Cr2MoCo (Fm-3m)

This crystal was built from V2MoFe (Fm-3m) by replacing V by Cr, then replacing Fe by Co.

Structure relaxed by PBEsol in our DFT code. Relaxed separately: the machine-learned potential MACE-MPA-0.

Computing times, on virtual CPUs of a shared AMD EPYC server
Method | k-points | One run
PBEsol (our DFT code) | 10×10×10 | 2.3 min on 1 CPU
r2SCAN (our DFT code) | 10×10×10 | 2.4 min on 1 CPU
SCAN+rVV10 (VASP) | 10×10×10 | not given
MACE-MPA-0 | n/a | under 1 s on 1 CPU
PBEsol+DMFT (w2dynamics) | 14×14×14 | not given
One run is the wall time to compute the 8-atom cell from scratch, at fixed geometry with those k-points, plus any analysis of its bands, orbitals and charges, which differs between methods. DMFT's k-points and times are for primitive cells, which can have fewer atoms, and one run covers its bands and all the iterations of its loop.

Bulk Cr2MoCo was computed with one antiparallel order, which can lower its symmetry. At its relaxed geometry under PBEsol, the parallel order ends within 15 meV per magnetic atom, so the true order is left open.

Cubic, Fm-3m (No. 225), with a = 5.793 Å
Cr 8c (1/4, 1/4, 1/4)
Co 4b (0, 0, 1/2)
Mo 4a (0, 0, 0)

Property | Method and value
Formation energy (eV/atom) | MACE-MPA-0 gives 0.165
Volume per atom (Å³) | MACE-MPA-0 gives 12.67
Bulk modulus (GPa) | MACE-MPA-0 gives 203

Dynamical mean-field theory (PBEsol+DMFT in w2dynamics; U = 7.3 eV and J = 0.88 eV on Co d; U = 4.5 eV and J = 0.7 eV on Cr d; U = 3.2 eV and J = 0.53 eV on Mo d) describes the paramagnet at 600 K. Such results depend on U and J. The paramagnet is a metal whose quasiparticles are damped, so its mass enhancement is rough. It has a mass enhancement of 2.1 and unscreened d moments of up to 0.8 μB.

At 0 K, PBEsol finds no imaginary vibration at the zone centre. In PBEsol it is unstable against its elements.